Computed properties of AuNi2Sn (Amm2)

This crystal was modelled from AuCu2Sn (Amm2; itself made from Cu3Sn by substitution) by replacing Cu by Ni.

We optimised the atoms and lattice with plane-wave PBE in VASP, keeping the symmetry. For comparison we relaxed it with the machine-learned potential MACE-MPA-0.

Computing times, on virtual CPUs of a shared server
Method | k-points | One run
PBE (VASP) | 9×7×7 | 3.1 min on 2 CPUs
MACE-MPA-0 | n/a | under 1 s on 1 CPU
One run is the wall time to compute the 8-atom cell from scratch, at fixed geometry with those k-points, plus any analysis of its bands, orbitals and charges, which differs between methods.

The density of states is a broadened average over interpolated bands, and can be 20% or more from the value at the Fermi level itself. The properties listed below are for a state with no moment on Ni.

The crystal is orthorhombic (Amm2). Its primitive cell in fractional coordinates:
a, b, c = 4.325, 5.786, 5.786 Å; α, β, γ = 57.52°, 90°, 90°
Ni 0 0.3359 0.8421
Ni 0.5 0.1599 0.1599
Ni 0 0.8237 0.8237
Ni 0 0.8421 0.3359
Sn 0.5 0.6709 0.6709
Sn 0 0.311 0.311
Au 0.5 0.172 0.6845
Au 0.5 0.6845 0.172

Property | PBE | MACE-MPA-0
Formation energy (eV/atom) | −0.041 | −0.035
Volume per atom (Å³) | 15.27 | 15.23
Bulk modulus (GPa) | n/a | 128
Density of states at E_F (states/eV per atom) | 0.70 | n/a

It has no band gap in PBE, and the states at the Fermi level are mainly Ni d.

At 0 K, MACE-MPA-0 finds a vibration that is very soft or unstable.